Relaxed structures: CsC2O2

A uniaxial stress strained CsC2O2 along [010]. Positive strain is tensile. The atoms and the rest of the lattice relaxed, so that the only stress is the imposed one.

CsC2O2 (C2/m), relaxed in MS1 (VASP):
{"group": "C2/m", "cell": {"a": 11.754, "b": 7.145, "c": 4.761, "beta": 90.84}, "sites": [["C", "8j", 0.0489, 0.3974, 0.0976], ["Cs", "4i", 0.1577, 0, 0.7015], ["O", "8j", 0.1086, 0.2716, 0.2136]]}

CsC2O2 (C2/m), -2.4% uniaxial strain along [010], relaxed in r2SCAN (our DFT code):
{"group": "C2/m", "cell": {"a": 11.128, "b": 6.85, "c": 4.937, "beta": 91.73}, "sites": [["C", "8j", 0.0471, 0.3923, 0.8976], ["Cs", "4i", 0.1535, 0, 0.2959], ["O", "8j", 0.1037, 0.2623, 0.7774]]}

CsC2O2 (C2/m), -2.4% uniaxial strain along [010], relaxed in PBEsol (our DFT code):
{"group": "C2/m", "cell": {"a": 11.145, "b": 6.823, "c": 4.89, "beta": 90.56}, "sites": [["C", "8j", 0.0486, 0.3917, 0.8978], ["Cs", "4i", 0.153, 0, 0.293], ["O", "8j", 0.1072, 0.2608, 0.778]]}

CsC2O2 (C2/m), -2.4% uniaxial strain along [010], relaxed in MS1 (VASP):
{"group": "C2/m", "cell": {"a": 11.668, "b": 6.972, "c": 4.881, "beta": 90.78}, "sites": [["C", "8j", 0.0482, 0.3949, 0.0983], ["Cs", "4i", 0.1562, 0, 0.7028], ["O", "8j", 0.1073, 0.2665, 0.2155]]}

CsC2O2 (C2/m), -1.2% uniaxial strain along [010], relaxed in r2SCAN (our DFT code):
{"group": "C2/m", "cell": {"a": 11.12, "b": 6.934, "c": 4.887, "beta": 91.98}, "sites": [["C", "8j", 0.0474, 0.3936, 0.8976], ["Cs", "4i", 0.1536, 0, 0.2967], ["O", "8j", 0.1041, 0.2648, 0.7777]]}

CsC2O2 (C2/m), -1.2% uniaxial strain along [010], relaxed in PBEsol (our DFT code):
{"group": "C2/m", "cell": {"a": 11.161, "b": 6.906, "c": 4.838, "beta": 90.64}, "sites": [["C", "8j", 0.0489, 0.393, 0.8979], ["Cs", "4i", 0.1535, 0, 0.2935], ["O", "8j", 0.1077, 0.2633, 0.7784]]}

CsC2O2 (C2/m), -1.2% uniaxial strain along [010], relaxed in MS1 (VASP):
{"group": "C2/m", "cell": {"a": 11.708, "b": 7.057, "c": 4.823, "beta": 90.82}, "sites": [["C", "8j", 0.0485, 0.3961, 0.098], ["Cs", "4i", 0.1568, 0, 0.7023], ["O", "8j", 0.108, 0.2691, 0.2146]]}

CsC2O2 (C2/m), +1.2% uniaxial strain along [010], relaxed in r2SCAN (our DFT code):
{"group": "C2/m", "cell": {"a": 11.124, "b": 7.102, "c": 4.781, "beta": 92.47}, "sites": [["C", "8j", 0.0479, 0.396, 0.8977], ["Cs", "4i", 0.1544, 0, 0.2988], ["O", "8j", 0.105, 0.2696, 0.7785]]}

CsC2O2 (C2/m), +1.2% uniaxial strain along [010], relaxed in PBEsol (our DFT code):
{"group": "C2/m", "cell": {"a": 11.221, "b": 7.074, "c": 4.728, "beta": 90.68}, "sites": [["C", "8j", 0.0496, 0.3954, 0.8983], ["Cs", "4i", 0.1549, 0, 0.295], ["O", "8j", 0.109, 0.2682, 0.7798]]}

CsC2O2 (C2/m), +1.2% uniaxial strain along [010], relaxed in MS1 (VASP) (doubtful: it relaxed to a cell whose proportions differ from the given one's by over 8%):
{"group": "C2/m", "cell": {"a": 11.825, "b": 7.229, "c": 4.698, "beta": 90.99}, "sites": [["C", "8j", 0.0494, 0.3985, 0.0968], ["Cs", "4i", 0.1587, 0, 0.7003], ["O", "8j", 0.1096, 0.2741, 0.2117]]}

CsC2O2 (C2/m), +2.4% uniaxial strain along [010], relaxed in r2SCAN (our DFT code):
{"group": "C2/m", "cell": {"a": 11.133, "b": 7.187, "c": 4.724, "beta": 92.69}, "sites": [["C", "8j", 0.0481, 0.3972, 0.8977], ["Cs", "4i", 0.1549, 0, 0.2998], ["O", "8j", 0.1055, 0.2719, 0.7788]]}

CsC2O2 (C2/m), +2.4% uniaxial strain along [010], relaxed in PBEsol (our DFT code):
{"group": "C2/m", "cell": {"a": 11.28, "b": 7.158, "c": 4.665, "beta": 90.58}, "sites": [["C", "8j", 0.05, 0.3966, 0.8988], ["Cs", "4i", 0.1558, 0, 0.2959], ["O", "8j", 0.1098, 0.2707, 0.781]]}

CsC2O2 (C2/m), +2.4% uniaxial strain along [010], relaxed in MS1 (VASP) (doubtful: it relaxed to a cell whose proportions differ from the given one's by over 8%):
{"group": "C2/m", "cell": {"a": 11.884, "b": 7.315, "c": 4.636, "beta": 91.09}, "sites": [["C", "8j", 0.0498, 0.3997, 0.0959], ["Cs", "4i", 0.1597, 0, 0.6989], ["O", "8j", 0.1105, 0.2765, 0.2097]]}

CsC2O2 (C2/m), +2.4% uniaxial strain along [010], other dimensions held, relaxed in r2SCAN (our DFT code):
{"group": "C2/m", "cell": {"a": 11.115, "b": 7.187, "c": 4.836, "beta": 92.29}, "sites": [["C", "8j", 0.048, 0.3971, 0.8987], ["Cs", "4i", 0.1538, 0, 0.2993], ["O", "8j", 0.1051, 0.2717, 0.7809]]}

CsC2O2 (C2/m), +2.4% uniaxial strain along [010], other dimensions held, relaxed in PBEsol (our DFT code):
{"group": "C2/m", "cell": {"a": 11.184, "b": 7.158, "c": 4.783, "beta": 90.69}, "sites": [["C", "8j", 0.0497, 0.3965, 0.8993], ["Cs", "4i", 0.1543, 0, 0.2959], ["O", "8j", 0.109, 0.2703, 0.7823]]}

CsC2O2 (C2/m), +2.4% uniaxial strain along [010], other dimensions held, relaxed in MS1 (VASP):
{"group": "C2/m", "cell": {"a": 11.746, "b": 7.315, "c": 4.764, "beta": 90.81}, "sites": [["C", "8j", 0.0494, 0.3996, 0.0961], ["Cs", "4i", 0.1579, 0, 0.6996], ["O", "8j", 0.1094, 0.2761, 0.21]]}
